Tetragonal ScMnGa from first principles

This crystal was modelled from ScMnGe (P4/nmm) by replacing Ge by Ga.

Structure relaxed by PBEsol in the program VASP. Also run on that structure: the hybrid HSE06 (our DFT code). Relaxed separately: the machine-learned potential SevenNet-l3i5.

Computing times, on virtual CPUs of a shared Intel Xeon server
Method | k-points | One run
PBEsol (VASP) | 10×10×6 | not given
r2SCAN (our DFT code) | 10×10×6 | 2.1 min on 1 CPU
HSE06 (our DFT code) | 8×8×5 | 90 s on 8 CPUs
SevenNet-l3i5 | n/a | under 1 s on 1 CPU
PBEsol+DMFT (w2dynamics) | 10×10×6 | not given
One run is the wall time to compute the 6-atom cell from scratch, at fixed geometry with those k-points, plus any analysis of its bands, orbitals and charges, which differs between methods. DMFT's k-points and times are for primitive cells, which can have fewer atoms, and one run covers its bands and all the iterations of its loop.

The formation energy's elemental references include antiferromagnetic fcc Mn. The anisotropy is the energy with the spins across an axis, as a mean over such directions, less that with them along it. Here that axis is the crystal's main axis of symmetry. It is the spin-orbit part alone, with no dipolar or shape energy, for a perfectly ordered crystal at 0 K, from the magnetic force theorem on a finer k-mesh than the one listed (in the first method, 17×17×10). In tests on 17 metals, PBEsol gave the measured sign for 16, but came within a factor of two for only 10. HSE06 tends to make a metal's bands too wide and its moments too large, so a GGA is often nearer to measurement. Bulk ScMnGa was computed with parallel spins. At its relaxed geometry under PBEsol, one antiparallel start ends within 15 meV per magnetic atom, so the true order is left open.

{"space_group": "P4/nmm (No. 129, origin choice 1)", "abc_angstrom": [3.813, 3.813, 6.81], "angles": [90, 90, 90], "sites": [["Sc", "2c", 0.5, 0, 0.329], ["Mn", "2a", 0, 0, 0], ["Ga", "2c", 0, 0.5, 0.2391]]}

At 0 K, PBEsol in our DFT code finds no imaginary vibration at the zone centre.

Method | Formation energy (eV/atom) | Spin moment per atom (μB) | Volume per atom (Å³) | Magnetocrystalline anisotropy (positive for an easy axis), in meV/atom
PBEsol | −0.336 | 0.69 | 16.50 | 0.101
HSE06 | n/a | 1.14 | n/a | n/a
SevenNet-l3i5 | −0.350 | n/a | 16.86 | n/a

It has no band gap in PBEsol, and the states at the Fermi level are mainly Mn d and Sc d. It has none in HSE06 either. Dynamical mean-field theory (PBEsol+DMFT in w2dynamics; U = 6 eV and J = 0.76 eV on Mn d) describes the paramagnet at 600 K. Such results depend on U and J. The paramagnet is a bad metal, in which d electrons of Mn scatter too strongly to form quasiparticles, so it has no mass enhancement. It has unscreened d moments of up to 2.5 μB.

A sample of this composition has been made, with a cell that fits P63/mmc (Heletta et al., 2019).